Relaxed structures: NbAsI

In NbAsI, every As atom was replaced by P, Sb or Bi. Each began in the structure of NbAsI, and the atoms and the lattice relaxed within its symmetry.

NbSbI (P3m1), held on the lattice of NbAsI, relaxed in PBE+D3(BJ) (VASP):
{"group": "P3m1", "cell": {"a": 3.563, "c": 6.251}, "sites": [["I", "1c", "2/3", "1/3", 0.2044], ["Nb", "1b", "1/3", "2/3", 0.5012], ["Sb", "1a", 0, 0, 0.7944]]}
